HfVS4 (P2/m)

The starting structure is that of HfS2 (P-3m1), with 1/2 of the Hf replaced by V in one ordered arrangement.

The geometry is from PBE+D3(BJ) (GPAW, 500 eV cutoff) under symmetry constraints.

Computing times, on virtual CPUs of a shared server
Method | k-points | One run
PBE+D3(BJ) (GPAW) | 7×11×6 | 2.8 min on 8 CPUs
One run is the wall time to compute the 6-atom cell from scratch, at fixed geometry with those k-points, plus any analysis of its bands, orbitals and charges, which differs between methods.

The density of states is a broadened average over interpolated bands, and can be 20% or more from the value at the Fermi level itself. The formation energy's elemental references include the S8 molecule. Bulk HfVS4 was computed with parallel spins. At its relaxed geometry under PBE+D3(BJ), one antiparallel start ends about 20 meV per magnetic atom higher, and no other order was tried. The k-mesh alone can make changes of about 3% in the density of states, so its trend here is hardly resolved.

The crystal is monoclinic (P2/m). Its primitive cell in JSON:
{"lattice_angstrom": [[5.5829, 0.0, 0.0063], [0.0, 3.4159, 0.0], [0.0064, 0.0, 5.9338]], "species": ["S", "S", "S", "S", "V", "Hf"], "fractional": [[0.7454, 0.0, 0.3503], [0.2663, 0.5, 0.1811], [0.7337, 0.5, 0.8189], [0.2546, 0.0, 0.6497], [0.0, 0.5, 0.5], [0.0, 0.0, 0.0]]}

Property | PBE+D3(BJ)
Formation energy (eV/atom) | −1.266
Spin moment per atom (μB) | 0.17
Volume per atom (Å³) | 18.86
Density of states at E_F (states/eV per atom) | 0.46

It has no band gap in PBE+D3(BJ), and the states at the Fermi level are mainly V d and S p.